Computed properties of Mg3Ni2Cu (Cmmm)

This crystal was built from Mg3Ir2Cu (Cmmm) by replacing Ir by Au, then replacing Au by Ni.

Our DFT code relaxed the cell in r2SCAN, with our DFT code's soft PAW datasets, plane waves to 500 eV, Gaussian smearing of 0.1 eV. A copy was also relaxed with the hybrid HSE06 (our DFT code), PBEsol (our DFT code) and the machine-learned potential PET-OMat-S.

Computing times, on virtual CPUs of a shared AMD EPYC server
Method | k-points | One run
r2SCAN (our DFT code) | 8×8×11 | 57 s on 1 CPU
PBEsol (our DFT code) | 8×8×11 | 34 s on 1 CPU
v2-sregTM (VASP) | 8×8×11 | not given
r2SCAN+rVV10 (our DFT code) | 8×8×11 | 33 s on 1 CPU
HSE06 (our DFT code) | 7×7×9 | 34 s on 6 CPUs
PET-OMat-S | n/a | under 1 s on 1 CPU
PBEsol+DMFT (w2dynamics) | 12×8×8 | not given
One run is the wall time to compute the 6-atom cell from scratch, at fixed geometry with those k-points, plus any analysis of its bands, orbitals and charges, which differs between methods. DMFT's k-points and times are for primitive cells, which can have fewer atoms, and one run covers its bands and all the iterations of its loop.

The properties listed below are for a state with no moment on Ni. HSE06 tends to make a metal's bands too wide and its moments too large, so a GGA is often nearer to measurement. The density of states is a broadened average over interpolated bands, and can be 20% or more from the value at the Fermi level itself.

The crystal is orthorhombic (Cmmm). Its primitive cell in POSCAR format:
Mg3Ni2Cu
1.0
2.1724 -6.5219 0
2.1724 6.5219 0
0 0 3.0015
Mg Cu Ni
3 1 2
Direct
0 0 0
0.6707 0.3293 0
0.3293 0.6707 0
0.5 0.5 0.5
0.8356 0.1644 0.5
0.1644 0.8356 0.5

Property | r2SCAN | HSE06 | PBEsol | PET-OMat-S
Formation energy (eV/atom) | −0.069 | −0.127 | −0.082 | −0.127
Volume per atom (Å³) | 14.17 | 14.42 | 14.09 | 14.48
Bulk modulus (GPa) | n/a | n/a | 90 | 84
Density of states at E_F (states/eV per atom) | 0.43 | 0.34 | 0.44 | n/a
Shear modulus (GPa) | n/a | n/a | 29 | 27
Debye temperature from elasticity (K) | n/a | n/a | 336 | 321
Highest phonon at Γ (cm⁻¹) | 309 | 296 | 307 | 299

It has no band gap in r2SCAN. It has none in HSE06 either. With 11×11×14 k-points in place of 8×8×11, r2SCAN gives a density of states at E_F of 0.47 states/eV per atom. The force field EAM disagrees on the volume per atom, giving 16.88 Å³. Dynamical mean-field theory (PBEsol+DMFT in w2dynamics; U = 8.5 eV and J = 0.93 eV on Ni d) describes the paramagnet at 600 K. Such results depend on U and J. The paramagnet is a Fermi liquid. It has a mass enhancement of 1.2 and no large unscreened d moment.

At 0 K, r2SCAN finds no imaginary vibration at the zone centre.